Relaxed structures: PtNiGeSi

In PtNiGeSi, every Ni atom was replaced by V or Ir. Each began in the structure of PtNiGeSi, and the atoms and the lattice relaxed within its symmetry.

PtNiGeSi (Pm), relaxed in PBEsol (Quantum ESPRESSO):
{"group": "Pm", "cell": {"a": 5.452, "b": 3.484, "c": 5.876, "beta": 90.46}, "sites": [["Ge", "1a", 0.6788, 0, 0.9397], ["Ge", "1b", 0.8168, 0.5, 0.3921], ["Ni", "1a", 0.0216, 0, 0.1966], ["Ni", "1a", 0.4911, 0, 0.304], ["Pt", "1b", 0.0069, 0.5, 0.8166], ["Pt", "1b", 0.492, 0.5, 0.6777], ["Si", "1a", 0.18, 0, 0.5678], ["Si", "1b", 0.3128, 0.5, 0.1056]]}

PtIrGeSi (Pm), held on the lattice of PtNiGeSi, relaxed in PBEsol (Quantum ESPRESSO):
{"group": "Pm", "cell": {"a": 5.452, "b": 3.484, "c": 5.877, "beta": 90.46}, "sites": [["Ge", "1a", 0.6759, 0, 0.924], ["Ge", "1b", 0.82, 0.5, 0.4124], ["Ir", "1a", 0.0144, 0, 0.1936], ["Ir", "1a", 0.5014, 0, 0.3056], ["Pt", "1b", 0.0034, 0.5, 0.8072], ["Pt", "1b", 0.4878, 0.5, 0.6907], ["Si", "1a", 0.1778, 0, 0.575], ["Si", "1b", 0.3193, 0.5, 0.0914]]}
